Relaxed structures: Cd3Zn2S2Te3

Films of Cd3Zn2S2Te3 with (100) faces were cut to different thicknesses. Each has the bulk's composition, and bare surfaces. Indices refer to the conventional cell of the ordered crystal (Imm2). The in-plane lattice was held at the bulk's, and all atoms relaxed.

The (100) surface of Cd3Zn2S2Te3 (Imm2), 4.3 Å film, relaxed in HSE06:
20
Lattice="30.4093 0 0 0 4.3315 0 0 0 15.1412" pbc="T T F"
Te 7.511 0 5.588
Te 2.026 0 5.834
Te 19.802 0 6.18
Cd 8.895 2.166 6.561
S 14.059 0 6.892
Zn 2.925 2.166 7
S 26.173 0 7.286
Cd 30.195 0 7.442
Cd 20.96 2.166 7.442
Zn 11.898 0 7.514
Zn 27.102 2.166 7.628
Cd 5.756 0 7.699
Cd 14.99 2.166 7.699
S 10.968 2.166 7.855
Zn 18.13 0 8.141
S 29.264 2.166 8.249
Cd 24.099 0 8.58
Te 4.598 2.166 8.962
Te 17.23 2.166 9.307
Te 22.716 2.166 9.553

The (100) surface of Cd3Zn2S2Te3 (Imm2), 4.3 Å film, relaxed in PBEsol:
20
Lattice="30.0134 0 0 0 4.2835 0 0 0 15.1412" pbc="T T F"
Te 7.44 0 5.748
Te 2.038 0 5.845
Te 19.477 0 6.093
Cd 8.795 2.142 6.766
S 13.864 0 6.906
Zn 2.886 2.142 7.046
S 25.857 0 7.081
Cd 29.813 0 7.422
Cd 20.637 2.142 7.358
Zn 26.764 2.142 7.492
Zn 11.757 0 7.649
Cd 14.806 2.142 7.719
Cd 5.63 0 7.784
Zn 17.893 0 8.096
S 10.85 2.142 8.06
S 28.87 2.142 8.236
Cd 23.802 0 8.375
Te 4.47 2.142 9.048
Te 17.044 2.142 9.296
Te 22.447 2.142 9.393

The (100) surface of Cd3Zn2S2Te3 (Imm2), 4.3 Å film, relaxed in r2SCAN:
20
Lattice="30.2642 0 0 0 4.3237 0 0 0 15.1412" pbc="T T F"
Te 7.391 0 5.718
Te 2.133 0 5.824
Te 19.607 0 6.035
Cd 8.802 2.162 6.665
S 14.041 0 6.961
Zn 2.943 2.162 7.049
S 26.086 0 7.308
Cd 20.765 2.162 7.313
Cd 30.114 0 7.376
Zn 11.872 0 7.514
Zn 27.004 2.162 7.627
Cd 5.633 0 7.828
S 10.953 2.162 7.833
Cd 14.982 2.162 7.765
Zn 18.076 0 8.093
S 29.173 2.162 8.181
Cd 23.934 0 8.476
Te 4.475 2.162 9.107
Te 17.265 2.162 9.318
Te 22.523 2.162 9.423

The (100) surface of Cd3Zn2S2Te3 (Imm2), 6.4 Å film, relaxed in HSE06:
30
Lattice="30.4093 0 0 0 4.3315 0 0 0 17.2825" pbc="T T F"
Te 7.771 0 6.148
Te 1.392 0 6.164
Te 19.539 0 6.27
S 26.469 0 6.512
S 13.334 0 6.56
Zn 2.634 2.166 6.871
Cd 9.263 2.166 6.895
Cd 14.519 2.166 6.884
Cd 21.102 2.166 6.864
Zn 27.345 2.166 6.977
Cd 0.005 0 8.641
Cd 6.413 0 8.641
Zn 12.264 0 8.641
Zn 18.314 0 8.641
Cd 25.073 0 8.641
Te 4.552 2.166 8.641
S 11.061 2.166 8.641
Te 16.708 2.166 8.641
Te 23.246 2.166 8.641
S 28.96 2.166 8.641
Zn 27.345 2.166 10.306
Zn 2.634 2.166 10.411
Cd 9.263 2.166 10.387
Cd 14.519 2.166 10.399
Cd 21.102 2.166 10.418
S 13.334 0 10.722
S 26.469 0 10.77
Te 19.539 0 11.012
Te 1.392 0 11.119
Te 7.771 0 11.135

The (100) surface of Cd3Zn2S2Te3 (Imm2), 6.4 Å film, relaxed in PBEsol:
30
Lattice="30.0134 0 0 0 4.2835 0 0 0 17.2825" pbc="T T F"
Te 1.36 0 6.168
Te 7.644 0 6.154
Te 19.282 0 6.289
S 26.138 0 6.5
S 13.13 0 6.566
Zn 2.574 2.142 6.917
Cd 9.117 2.142 6.947
Cd 14.311 2.142 6.944
Cd 20.833 2.142 6.925
Zn 26.991 2.142 7.012
Cd 0.034 0 8.641
Cd 6.34 0 8.641
Zn 12.11 0 8.641
Zn 18.1 0 8.641
Cd 24.805 0 8.641
Te 4.493 2.142 8.641
S 10.932 2.142 8.641
Te 16.517 2.142 8.641
Te 22.992 2.142 8.641
S 28.607 2.142 8.641
Cd 9.117 2.142 10.336
Cd 14.311 2.142 10.339
Zn 26.991 2.142 10.27
Zn 2.574 2.142 10.366
Cd 20.833 2.142 10.357
S 13.13 0 10.717
S 26.138 0 10.782
Te 19.282 0 10.994
Te 1.36 0 11.114
Te 7.644 0 11.128

The (100) surface of Cd3Zn2S2Te3 (Imm2), 6.4 Å film, relaxed in r2SCAN:
30
Lattice="30.2642 0 0 0 4.3237 0 0 0 17.2825" pbc="T T F"
Te 7.725 0 6.14
Te 1.383 0 6.156
Te 19.44 0 6.28
S 26.378 0 6.498
S 13.238 0 6.56
Zn 2.596 2.162 6.893
Cd 9.213 2.162 6.912
Cd 14.423 2.162 6.91
Cd 21.002 2.162 6.9
Zn 27.228 2.162 6.986
Cd 0.02 0 8.641
Cd 6.386 0 8.641
Zn 12.203 0 8.641
Zn 18.227 0 8.641
Cd 25.007 0 8.641
Te 4.515 2.162 8.641
S 11.024 2.162 8.641
Te 16.632 2.162 8.641
Te 23.174 2.162 8.641
S 28.829 2.162 8.641
Zn 27.228 2.162 10.297
Zn 2.596 2.162 10.39
Cd 9.213 2.162 10.37
Cd 14.423 2.162 10.373
Cd 21.002 2.162 10.383
S 13.238 0 10.723
S 26.378 0 10.785
Te 19.44 0 11.002
Te 1.383 0 11.127
Te 7.725 0 11.142

The (100) surface of Cd3Zn2S2Te3 (Imm2), 8.6 Å film, relaxed in HSE06:
40
Lattice="30.4093 0 0 0 4.3315 0 0 0 19.4237" pbc="T T F"
Te 19.585 0 5.697
Te 7.709 0 6.393
Te 1.512 0 6.476
S 13.027 0 6.501
S 26.758 0 6.466
Cd 21.046 2.166 6.539
Cd 14.223 2.166 6.778
Zn 27.506 2.166 7.126
Cd 9.131 2.166 7.309
Zn 2.647 2.166 7.364
Zn 18.19 0 7.92
Cd 24.959 0 8.215
Te 16.641 2.166 8.158
Te 23.166 2.166 8.309
Zn 12.178 0 8.654
Cd 6.246 0 8.762
Cd 30.355 0 8.803
S 11.021 2.166 8.919
S 28.924 2.166 8.946
Te 4.474 2.166 9.213
Te 19.679 0 10.211
S 13.719 0 10.478
S 26.225 0 10.505
Cd 15.151 2.166 10.621
Cd 21.451 2.166 10.661
Zn 27.383 2.166 10.77
Te 7.962 0 11.114
Cd 9.754 2.166 11.209
Te 1.436 0 11.266
Zn 2.985 2.166 11.504
Zn 17.852 0 12.06
Cd 24.336 0 12.115
Zn 12.301 0 12.298
Cd 29.427 0 12.645
Cd 5.841 0 12.885
Te 16.716 2.166 12.948
S 28.232 2.166 12.923
S 11.554 2.166 12.958
Te 22.913 2.166 13.031
Te 4.381 2.166 13.727

The (100) surface of Cd3Zn2S2Te3 (Imm2), 8.6 Å film, relaxed in PBEsol:
40
Lattice="30.0134 0 0 0 4.2835 0 0 0 19.4237" pbc="T T F"
Te 19.328 0 5.709
Te 7.593 0 6.419
Te 1.485 0 6.51
S 12.813 0 6.511
S 26.438 0 6.471
Cd 20.764 2.142 6.598
Cd 14.007 2.142 6.842
Zn 27.15 2.142 7.179
Zn 2.589 2.142 7.431
Cd 8.99 2.142 7.38
Zn 17.964 0 7.917
Cd 24.663 0 8.218
Te 16.437 2.142 8.152
Te 22.883 2.142 8.33
Zn 12.021 0 8.659
Cd 6.17 0 8.784
Cd 29.979 0 8.837
S 10.896 2.142 8.937
S 28.559 2.142 8.978
Te 4.412 2.142 9.249
Te 19.419 0 10.175
S 13.552 0 10.446
S 25.903 0 10.486
Cd 14.972 2.142 10.586
Cd 21.177 2.142 10.64
Zn 27.027 2.142 10.764
Te 7.876 0 11.093
Cd 9.657 2.142 11.206
Te 1.43 0 11.272
Zn 2.958 2.142 11.507
Zn 17.596 0 11.992
Cd 23.996 0 12.044
Zn 12.143 0 12.245
Cd 29.013 0 12.582
Cd 5.757 0 12.825
Te 16.492 2.142 12.913
S 27.819 2.142 12.913
S 11.432 2.142 12.952
Te 22.6 2.142 13.005
Te 4.321 2.142 13.715

The (100) surface of Cd3Zn2S2Te3 (Imm2), 8.6 Å film, relaxed in r2SCAN:
40
Lattice="30.2642 0 0 0 4.3237 0 0 0 19.4237" pbc="T T F"
Te 19.481 0 5.7
Te 7.669 0 6.387
Te 1.509 0 6.488
S 12.914 0 6.497
S 26.683 0 6.463
Cd 20.929 2.162 6.576
Cd 14.111 2.162 6.807
Zn 27.394 2.162 7.148
Cd 9.085 2.162 7.332
Zn 2.616 2.162 7.396
Zn 18.098 0 7.915
Te 16.559 2.162 8.136
Cd 24.873 0 8.204
Te 23.077 2.162 8.312
Zn 12.116 0 8.653
Cd 6.223 0 8.764
Cd 30.22 0 8.822
S 10.987 2.162 8.927
S 28.787 2.162 8.971
Te 4.444 2.162 9.229
Te 19.576 0 10.195
S 13.655 0 10.453
S 26.119 0 10.497
Cd 15.088 2.162 10.602
Cd 21.355 2.162 10.659
Zn 27.248 2.162 10.77
Te 7.945 0 11.112
Cd 9.741 2.162 11.22
Te 1.427 0 11.288
Zn 2.966 2.162 11.509
Zn 17.749 0 12.028
Cd 24.217 0 12.092
Zn 12.262 0 12.276
Cd 29.243 0 12.617
Cd 5.797 0 12.848
Te 16.641 2.162 12.935
S 28.046 2.162 12.927
S 11.551 2.162 12.961
Te 22.802 2.162 13.037
Te 4.349 2.162 13.724
